Relaxed structures: CdZnSeTe

One point defect at a time was put into CdZnSeTe: Cd-on-Zn antisite; Se-on-Te antisite; Cd-on-Te antisite. The perfect cell has 28 atoms. Its lattice was held, and the atoms relaxed.

A neutral Cd-on-Zn antisite in CdZnSeTe (R3m), 28-atom cell, relaxed in PBEsol (GPAW):
{"group": "R3", "cell": {"a": 11.351, "c": 20.976}, "sites": [["Cd", "3a", 0, 0, 0.2893], ["Cd", "3a", 0, 0, 0.7827], ["Cd", "9b", 0.0483, 0.8083, 0.9576], ["Cd", "9b", 0.1409, 0.4261, 0.2883], ["Se", "3a", 0, 0, 0.6584], ["Se", "9b", 0.0488, 0.8112, 0.3328], ["Se", "9b", 0.1433, 0.4289, 0.6651], ["Te", "3a", 0, 0, 0.1564], ["Te", "9b", 0.0508, 0.7996, 0.8253], ["Te", "9b", 0.1404, 0.4287, 0.1557], ["Zn", "9b", 0.0445, 0.8097, 0.4486], ["Zn", "9b", 0.143, 0.4314, 0.7809]]}

A neutral Se-on-Te antisite in CdZnSeTe (R3m), 28-atom cell, relaxed in PBEsol (GPAW):
{"group": "R3", "cell": {"a": 11.351, "c": 20.976}, "sites": [["Cd", "3a", 0, 0, 0.9978], ["Cd", "9b", 0.0465, 0.8084, 0.6699], ["Cd", "9b", 0.1409, 0.4282, 0.0047], ["Se", "3a", 0, 0, 0.38], ["Se", "3a", 0, 0, 0.8701], ["Se", "9b", 0.0476, 0.8118, 0.0453], ["Se", "9b", 0.1445, 0.4315, 0.3811], ["Te", "9b", 0.0498, 0.8086, 0.5366], ["Te", "9b", 0.1428, 0.4253, 0.871], ["Zn", "3a", 0, 0, 0.4963], ["Zn", "9b", 0.0501, 0.8123, 0.1621], ["Zn", "9b", 0.1521, 0.4409, 0.4978]]}

A neutral Cd-on-Te antisite in CdZnSeTe (R3m), 28-atom cell, spin-polarized, relaxed in PBEsol (GPAW):
{"group": "R3", "cell": {"a": 11.351, "c": 20.976}, "sites": [["Cd", "3a", 0, 0, 0.0008], ["Cd", "3a", 0, 0, 0.8705], ["Cd", "9b", 0.0499, 0.807, 0.6717], ["Cd", "9b", 0.1455, 0.4279, 0.0047], ["Se", "3a", 0, 0, 0.3808], ["Se", "9b", 0.0486, 0.8112, 0.0486], ["Se", "9b", 0.1435, 0.428, 0.377], ["Te", "9b", 0.0508, 0.81, 0.5384], ["Te", "9b", 0.1444, 0.4264, 0.8714], ["Zn", "3a", 0, 0, 0.4969], ["Zn", "9b", 0.0507, 0.8101, 0.1638], ["Zn", "9b", 0.1377, 0.4232, 0.4914]]}
